Relaxed structures: TiReSe4

In TiReSe4 at 1.5 GPa, every Se atom was replaced by S or Te. Each began in the structure of TiReSe4, and the atoms and the lattice relaxed at 1.5 GPa within its symmetry.

TiReSe4 (P-6m2), at 1.5 GPa, relaxed in rev-vdW-DF2 (VASP):
{"group": "P-6m2", "cell": {"a": 3.401, "c": 12.187}, "sites": [["Re", "1c", "1/3", "2/3", 0], ["Se", "2h", "1/3", "2/3", 0.3667], ["Se", "2i", "2/3", "1/3", 0.1306], ["Ti", "1f", "2/3", "1/3", 0.5]]}

TiReS4 (P-6m2), at 1.5 GPa, spin-polarized, relaxed in rev-vdW-DF2 (VASP):
{"group": "P-6m2", "cell": {"a": 3.261, "c": 11.532}, "sites": [["Re", "1c", "1/3", "2/3", 0], ["S", "2h", "1/3", "2/3", 0.3686], ["S", "2i", "2/3", "1/3", 0.1291], ["Ti", "1f", "2/3", "1/3", 0.5]]}

TiReTe4 (P-6m2), at 1.5 GPa, relaxed in rev-vdW-DF2 (VASP):
{"group": "P-6m2", "cell": {"a": 3.65, "c": 13.184}, "sites": [["Re", "1c", "1/3", "2/3", 0], ["Te", "2h", "1/3", "2/3", 0.3647], ["Te", "2i", "2/3", "1/3", 0.1285], ["Ti", "1f", "2/3", "1/3", 0.5]]}
